AlIn5P2As3Sb (P1)

This crystal was modelled from Al6P2As3Sb (Cm; itself made from AlAs by substitution) by replacing 83.3% of the Al by In in an ordered pattern.

Method
We optimised the atoms and lattice with plane-wave r2SCAN in our DFT code. For comparison we relaxed it with PBE (our DFT code) and the machine-learned potential PET-MAD-S 1.6.

Computing times, on virtual CPUs of a shared Intel Xeon (Granite Rapids) server
Method | k-points | One run
r2SCAN (our DFT code) | 5×5×4 | 3.7 min on 4 CPUs
r2SCAN (VASP) | 5×5×4 | not given
PBE (our DFT code) | 5×5×4 | 3.6 min on 2 CPUs
PET-MAD-S 1.6 | n/a | under 1 s on 1 CPU
One run is the wall time to compute the 12-atom cell from scratch, at fixed geometry with those k-points, plus any analysis of its bands, orbitals and charges, which differs between methods.

The formation energy's elemental references include orthorhombic P.

Properties
Band gap (eV): r2SCAN gives 0.55, PBE gives 0.00
Formation energy (eV/atom): r2SCAN gives −0.381, PBE gives −0.243, PET-MAD-S 1.6 gives −0.369
Volume per atom (Å³): r2SCAN gives 27.52, PBE gives 28.42, PET-MAD-S 1.6 gives 27.48
Bulk modulus (GPa): PBE gives 52, PET-MAD-S 1.6 gives 58

In r2SCAN the gap is direct; the valence edge is mainly As p and Sb p; the conduction edge is mainly In s and P s. The tight-binding model GFN1-xTB has no result, as it failed a test of convergence.

Stability
At 0 K, PBE finds no imaginary vibration at the zone centre. Its r2SCAN energy of mixing from Al6P2As3Sb and In6P2As3Sb in the Cm structure is −4 meV/atom.

Structure
The crystal is triclinic, P1 (No. 1), with a = 6.997 Å, b = 7.376 Å, c = 7.376 Å, α = 119.8°, β = 90.1°, γ = 90.1°. Its sites are In (0.000, 0.007, 0.346), (0.512, 0.335, 0.350), (0.000, 0.671, 0.659), (0.977, 0.321, 0.996), (0.501, 0.684, 0.001); Al (0.515, 0.983, 0.649); P (0.879, 0.333, 0.339), (0.856, 0.994, 0.661); As (0.380, 0.002, 0.353), (0.380, 0.684, 0.663), (0.879, 0.671, 0.000); Sb (0.378, 0.314, 0.983).